Relaxed structures: LaPd3

One point defect at a time was put into LaPd3: La vacancy; Pd interstitial. The perfect cell has 32 atoms. Its lattice was held, and the atoms relaxed.

A neutral La vacancy in LaPd3 (Pm-3m), 32-atom cell, relaxed in r2SCAN (VASP):
{"group": "Pm-3m", "cell": {"a": 8.405}, "sites": [["La", "1b", 0.5, 0.5, 0.5], ["La", "3c", 0, 0.5, 0.5], ["La", "3d", 0, 0, 0.5], ["Pd", "12i", 0, 0.2413, 0.2413], ["Pd", "12j", 0.2506, 0.2506, 0.5]]}

A neutral La vacancy in LaPd3 (Pm-3m), 32-atom cell, relaxed in PBEsol (VASP):
{"group": "Pm-3m", "cell": {"a": 8.301}, "sites": [["La", "1b", 0.5, 0.5, 0.5], ["La", "3c", 0, 0.5, 0.5], ["La", "3d", 0, 0, 0.5], ["Pd", "12i", 0, 0.2413, 0.2413], ["Pd", "12j", 0.2505, 0.2505, 0.5]]}

A neutral Pd interstitial in LaPd3 (Pm-3m), 32-atom cell, relaxed in r2SCAN (VASP):
{"group": "Pm-3m", "cell": {"a": 8.405}, "sites": [["La", "8g", 0.2482, 0.2482, 0.2482], ["Pd", "1a", 0, 0, 0], ["Pd", "6e", 0, 0, 0.3117], ["Pd", "6f", 0.2554, 0.5, 0.5], ["Pd", "12h", 0, 0.2665, 0.5]]}

A neutral Pd interstitial in LaPd3 (Pm-3m), 32-atom cell, relaxed in PBEsol (VASP):
{"group": "Pm-3m", "cell": {"a": 8.301}, "sites": [["La", "8g", 0.2483, 0.2483, 0.2483], ["Pd", "1a", 0, 0, 0], ["Pd", "6e", 0, 0, 0.311], ["Pd", "6f", 0.2552, 0.5, 0.5], ["Pd", "12h", 0, 0.2661, 0.5]]}
